Relaxed structures: In3GaAl3P7

In In3GaAl3P7, every In atom was replaced by Sc or Y. Each began in the structure of In3GaAl3P7, and the atoms and the lattice relaxed within its symmetry.

Sc3GaAl3P7 (R3m), unstable to distortion according to a learned potential, relaxed in PBEsol (VASP):
{"group": "R3m", "cell": {"a": 3.932, "c": 70.193}, "sites": [["Al", "3a", 0, 0, 0.1466], ["Al", "3a", 0, 0, 0.8577], ["Al", "3a", 0, 0, 0.9987], ["Ga", "3a", 0, 0, 0.5689], ["P", "3a", 0, 0, 0.0325], ["P", "3a", 0, 0, 0.1804], ["P", "3a", 0, 0, 0.321], ["P", "3a", 0, 0, 0.469], ["P", "3a", 0, 0, 0.6025], ["P", "3a", 0, 0, 0.7507], ["P", "3a", 0, 0, 0.8915], ["Sc", "3a", 0, 0, 0.2842], ["Sc", "3a", 0, 0, 0.4322], ["Sc", "3a", 0, 0, 0.7142]]}

Sc3GaAl3P7 (R3m), unstable to distortion according to a learned potential, relaxed in r2SCAN (VASP):
{"group": "R3m", "cell": {"a": 3.956, "c": 70.357}, "sites": [["Al", "3a", 0, 0, 0.1467], ["Al", "3a", 0, 0, 0.8577], ["Al", "3a", 0, 0, 0.9986], ["Ga", "3a", 0, 0, 0.5688], ["P", "3a", 0, 0, 0.0323], ["P", "3a", 0, 0, 0.1805], ["P", "3a", 0, 0, 0.3211], ["P", "3a", 0, 0, 0.4693], ["P", "3a", 0, 0, 0.6025], ["P", "3a", 0, 0, 0.7507], ["P", "3a", 0, 0, 0.8914], ["Sc", "3a", 0, 0, 0.284], ["Sc", "3a", 0, 0, 0.4323], ["Sc", "3a", 0, 0, 0.714]]}

Y3GaAl3P7 (R3m), unstable to distortion according to a learned potential, relaxed in PBEsol (VASP):
{"group": "R3m", "cell": {"a": 4.009, "c": 72.877}, "sites": [["Al", "3a", 0, 0, 0.0022], ["Al", "3a", 0, 0, 0.1419], ["Al", "3a", 0, 0, 0.8509], ["Ga", "3a", 0, 0, 0.4328], ["P", "3a", 0, 0, 0.1093], ["P", "3a", 0, 0, 0.2489], ["P", "3a", 0, 0, 0.4004], ["P", "3a", 0, 0, 0.5278], ["P", "3a", 0, 0, 0.6791], ["P", "3a", 0, 0, 0.8183], ["P", "3a", 0, 0, 0.9697], ["Y", "3a", 0, 0, 0.2861], ["Y", "3a", 0, 0, 0.5655], ["Y", "3a", 0, 0, 0.7169]]}

Y3GaAl3P7 (R3m), unstable to distortion according to a learned potential, relaxed in r2SCAN (VASP):
{"group": "R3m", "cell": {"a": 4.039, "c": 73.067}, "sites": [["Al", "3a", 0, 0, 0.0023], ["Al", "3a", 0, 0, 0.1418], ["Al", "3a", 0, 0, 0.8508], ["Ga", "3a", 0, 0, 0.4328], ["P", "3a", 0, 0, 0.1094], ["P", "3a", 0, 0, 0.2489], ["P", "3a", 0, 0, 0.4004], ["P", "3a", 0, 0, 0.5275], ["P", "3a", 0, 0, 0.6791], ["P", "3a", 0, 0, 0.8182], ["P", "3a", 0, 0, 0.9698], ["Y", "3a", 0, 0, 0.2864], ["Y", "3a", 0, 0, 0.5656], ["Y", "3a", 0, 0, 0.7171]]}

Y3GaAl3P7 (R3m), held on the lattice of In3GaAl3P7, relaxed in HSE06 (VASP):
{"group": "R3m", "cell": {"a": 3.994, "c": 68.658}, "sites": [["Al", "3a", 0, 0, 0.1486], ["Al", "3a", 0, 0, 0.8574], ["Al", "3a", 0, 0, 0.9972], ["Ga", "3a", 0, 0, 0.5665], ["P", "3a", 0, 0, 0.0305], ["P", "3a", 0, 0, 0.182], ["P", "3a", 0, 0, 0.3215], ["P", "3a", 0, 0, 0.4731], ["P", "3a", 0, 0, 0.5999], ["P", "3a", 0, 0, 0.7516], ["P", "3a", 0, 0, 0.8908], ["Y", "3a", 0, 0, 0.2829], ["Y", "3a", 0, 0, 0.4345], ["Y", "3a", 0, 0, 0.7137]]}

Y3GaAl3P7 (R3m), held on the lattice of In3GaAl3P7, relaxed in PBEsol (VASP):
{"group": "R3m", "cell": {"a": 3.986, "c": 68.491}, "sites": [["Al", "3a", 0, 0, 0.003], ["Al", "3a", 0, 0, 0.1427], ["Al", "3a", 0, 0, 0.8516], ["Ga", "3a", 0, 0, 0.4336], ["P", "3a", 0, 0, 0.1092], ["P", "3a", 0, 0, 0.2483], ["P", "3a", 0, 0, 0.4001], ["P", "3a", 0, 0, 0.5269], ["P", "3a", 0, 0, 0.6785], ["P", "3a", 0, 0, 0.8179], ["P", "3a", 0, 0, 0.9695], ["Y", "3a", 0, 0, 0.2862], ["Y", "3a", 0, 0, 0.5654], ["Y", "3a", 0, 0, 0.717]]}

Y3GaAl3P7 (R3m), held on the lattice of In3GaAl3P7, relaxed in r2SCAN (VASP):
{"group": "R3m", "cell": {"a": 3.995, "c": 68.701}, "sites": [["Al", "3a", 0, 0, 0.0029], ["Al", "3a", 0, 0, 0.1426], ["Al", "3a", 0, 0, 0.8514], ["Ga", "3a", 0, 0, 0.4336], ["P", "3a", 0, 0, 0.1093], ["P", "3a", 0, 0, 0.2483], ["P", "3a", 0, 0, 0.4003], ["P", "3a", 0, 0, 0.5268], ["P", "3a", 0, 0, 0.6785], ["P", "3a", 0, 0, 0.8179], ["P", "3a", 0, 0, 0.9696], ["Y", "3a", 0, 0, 0.2863], ["Y", "3a", 0, 0, 0.5654], ["Y", "3a", 0, 0, 0.7171]]}
